Relaxed structures: Ba2SrInO

One point defect at a time was put into Ba2SrInO: In vacancy; Ba vacancy. The perfect cell has 40 atoms. Its lattice was held, and the atoms relaxed.

Ba2SrInO (P4/mmm), relaxed in r2SCAN+SOC (our DFT code):
{"group": "P4/mmm", "cell": {"a": 5.567, "c": 5.111}, "sites": [["Ba", "2e", 0, 0.5, 0.5], ["In", "1c", 0.5, 0.5, 0], ["O", "1b", 0, 0, 0.5], ["Sr", "1a", 0, 0, 0]]}

Ba2SrInO (P4/mmm), relaxed in optB88-vdW (CP2K):
{"group": "P4/mmm", "cell": {"a": 5.638, "c": 5.086}, "sites": [["Ba", "2e", 0, 0.5, 0.5], ["In", "1c", 0.5, 0.5, 0], ["O", "1b", 0, 0, 0.5], ["Sr", "1a", 0, 0, 0]]}

A neutral In vacancy in Ba2SrInO (P4/mmm), 40-atom cell, relaxed in r2SCAN (our DFT code):
{"group": "I4/mmm", "cell": {"a": 11.144, "c": 20.425}, "sites": [["Ba", "16n", 0, 0.2503, 0.1288], ["Ba", "16n", 0, 0.2512, 0.3763], ["In", "2a", 0, 0, 0], ["In", "4c", 0, 0.5, 0], ["In", "4d", 0, 0.5, 0.25], ["In", "4e", 0, 0, 0.2522], ["O", "16m", 0.2492, 0.2492, 0.3758], ["Sr", "8f", 0.25, 0.25, 0.25], ["Sr", "8h", 0.2352, 0.2352, 0]]}

A neutral In vacancy in Ba2SrInO (P4/mmm), 40-atom cell, relaxed in PBEsol (our DFT code):
{"group": "I4/mmm", "cell": {"a": 10.947, "c": 20.225}, "sites": [["Ba", "16n", 0, 0.2505, 0.1289], ["Ba", "16n", 0, 0.2513, 0.3767], ["In", "2a", 0, 0, 0], ["In", "4c", 0, 0.5, 0], ["In", "4d", 0, 0.5, 0.25], ["In", "4e", 0, 0, 0.2522], ["O", "16m", 0.2493, 0.2493, 0.3758], ["Sr", "8f", 0.25, 0.25, 0.25], ["Sr", "8h", 0.235, 0.235, 0]]}

A neutral In vacancy in Ba2SrInO (P4/mmm), 40-atom cell, relaxed in r2SCAN+SOC (our DFT code):
{"group": "I4/mmm", "cell": {"a": 11.133, "c": 20.446}, "sites": [["Ba", "16n", 0, 0.2503, 0.1288], ["Ba", "16n", 0, 0.2515, 0.3762], ["In", "2a", 0, 0, 0], ["In", "4c", 0, 0.5, 0], ["In", "4d", 0, 0.5, 0.25], ["In", "4e", 0, 0, 0.2526], ["O", "16m", 0.2493, 0.2493, 0.3758], ["Sr", "8f", 0.25, 0.25, 0.25], ["Sr", "8h", 0.2352, 0.2352, 0]]}

A neutral In vacancy in Ba2SrInO (P4/mmm), 40-atom cell, relaxed in optB88-vdW (CP2K):
{"group": "I4/mmm", "cell": {"a": 11.277, "c": 20.345}, "sites": [["Ba", "16n", 0, 0.2506, 0.371], ["Ba", "16n", 0, 0.2512, 0.1231], ["In", "2b", 0, 0, 0.5], ["In", "4c", 0, 0.5, 0], ["In", "4d", 0, 0.5, 0.25], ["In", "4e", 0, 0, 0.2472], ["O", "16m", 0.2497, 0.2497, 0.1242], ["Sr", "8f", 0.25, 0.25, 0.25], ["Sr", "8h", 0.2357, 0.2357, 0.5]]}

A neutral Ba vacancy in Ba2SrInO (P4/mmm), 40-atom cell, relaxed in r2SCAN (our DFT code):
{"group": "Immm", "cell": {"a": 11.144, "b": 11.144, "c": 20.425}, "sites": [["Ba", "2b", 0, 0.5, 0.5], ["Ba", "2c", 0, 0, 0.5], ["Ba", "2d", 0, 0.5, 0], ["Ba", "4i", 0, 0, 0.2567], ["Ba", "4j", 0, 0.5, 0.2631], ["Ba", "8k", 0.25, 0.25, 0.25], ["Ba", "8n", 0.2404, 0.2445, 0], ["In", "8l", 0, 0.2448, 0.3785], ["In", "8l", 0, 0.2584, 0.1324], ["O", "4e", 0.2378, 0.5, 0.5], ["O", "4f", 0.2445, 0.5, 0], ["O", "8m", 0.2463, 0, 0.2481], ["Sr", "8m", 0.2136, 0, 0.118], ["Sr", "8m", 0.2419, 0.5, 0.1255]]}

A neutral Ba vacancy in Ba2SrInO (P4/mmm), 40-atom cell, relaxed in PBEsol (our DFT code):
{"group": "Immm", "cell": {"a": 10.947, "b": 10.947, "c": 20.225}, "sites": [["Ba", "2b", 0, 0.5, 0.5], ["Ba", "2c", 0, 0, 0.5], ["Ba", "2d", 0, 0.5, 0], ["Ba", "4i", 0, 0, 0.2568], ["Ba", "4j", 0, 0.5, 0.264], ["Ba", "8k", 0.25, 0.25, 0.25], ["Ba", "8n", 0.241, 0.2455, 0], ["In", "8l", 0, 0.2443, 0.3784], ["In", "8l", 0, 0.2602, 0.1321], ["O", "4e", 0.2385, 0.5, 0.5], ["O", "4f", 0.2456, 0.5, 0], ["O", "8m", 0.2464, 0, 0.2476], ["Sr", "8m", 0.2123, 0, 0.1178], ["Sr", "8m", 0.2415, 0.5, 0.1258]]}

A neutral Ba vacancy in Ba2SrInO (P4/mmm), 40-atom cell, relaxed in r2SCAN+SOC (our DFT code):
{"group": "Immm", "cell": {"a": 11.133, "b": 11.133, "c": 20.446}, "sites": [["Ba", "2b", 0, 0.5, 0.5], ["Ba", "2c", 0, 0, 0.5], ["Ba", "2d", 0, 0.5, 0], ["Ba", "4i", 0, 0, 0.2567], ["Ba", "4j", 0, 0.5, 0.2631], ["Ba", "8k", 0.25, 0.25, 0.25], ["Ba", "8n", 0.2404, 0.2444, 0], ["In", "8l", 0, 0.2446, 0.3784], ["In", "8l", 0, 0.2586, 0.1322], ["O", "4e", 0.238, 0.5, 0.5], ["O", "4f", 0.2446, 0.5, 0], ["O", "8m", 0.2463, 0, 0.248], ["Sr", "8m", 0.2135, 0, 0.1179], ["Sr", "8m", 0.2419, 0.5, 0.1255]]}

A neutral Ba vacancy in Ba2SrInO (P4/mmm), 40-atom cell, relaxed in optB88-vdW (CP2K):
{"group": "Immm", "cell": {"a": 11.277, "b": 11.277, "c": 20.345}, "sites": [["Ba", "2b", 0, 0.5, 0.5], ["Ba", "2c", 0, 0, 0.5], ["Ba", "2d", 0, 0.5, 0], ["Ba", "4i", 0, 0, 0.2589], ["Ba", "4j", 0, 0.5, 0.2664], ["Ba", "8k", 0.25, 0.25, 0.25], ["Ba", "8n", 0.2426, 0.2465, 0], ["In", "8l", 0, 0.2433, 0.3788], ["In", "8l", 0, 0.2591, 0.132], ["O", "4e", 0.2395, 0.5, 0.5], ["O", "4f", 0.2448, 0.5, 0], ["O", "8m", 0.2467, 0, 0.2472], ["Sr", "8m", 0.2075, 0, 0.1176], ["Sr", "8m", 0.2393, 0.5, 0.1261]]}
